Relaxed structures: ScVAlAs

Films of ScVAlAs with (100) faces were cut to different thicknesses. Each has the bulk's composition, and bare surfaces. Indices refer to the conventional cell of the ordered crystal (Pmn21). The in-plane lattice was held at the bulk's, and all atoms relaxed.

The (100) surface of ScVAlAs (Pmn21), 3.7 Å film, relaxed in PBEsol (GPAW):
8
Lattice="6.7238 0 0 0 5.1871 0 0 0 14.8666" pbc="T T F"
Al 4.729 3.042 5.936
Sc 0.75 2.005 6.588
As 1.44 4.63 6.551
V 3.61 0.697 7.038
V 3.114 3.291 7.829
As 5.284 2.036 8.316
Sc 5.974 4.599 8.279
Al 1.994 0.448 8.931

The (100) surface of ScVAlAs (Pmn21), 5.6 Å film, relaxed in PBEsol (GPAW):
12
Lattice="6.7238 0 0 0 5.1871 0 0 0 16.7331" pbc="T T F"
Al 4.498 3.018 6.221
Sc 0.493 2.039 6.259
As 1.525 4.642 6.427
V 3.883 0.327 7.152
Al 1.855 1.095 8.367
As 5.463 1.917 8.367
V 2.999 3.584 8.367
Sc 6.257 4.478 8.367
V 3.883 0.327 9.581
As 1.525 4.642 10.306
Sc 0.493 2.039 10.474
Al 4.498 3.018 10.513

The (100) surface of ScVAlAs (Pmn21), 7.5 Å film, relaxed in PBEsol (GPAW):
16
Lattice="6.7238 0 0 0 5.1871 0 0 0 18.5997" pbc="T T F"
Al 4.493 2.961 6.237
Sc 0.573 2.009 6.392
As 1.64 4.632 6.399
V 3.894 0.32 7.099
Sc 6.295 4.486 8.163
V 2.936 3.478 8.305
Al 1.996 1.003 8.44
As 5.361 1.861 8.371
Al 4.728 3.596 10.16
As 1.363 4.454 10.228
V 3.788 0.885 10.295
Sc 0.428 1.892 10.436
V 2.83 2.913 11.501
As 5.084 2.038 12.201
Sc 6.151 4.602 12.207
Al 2.231 0.368 12.363
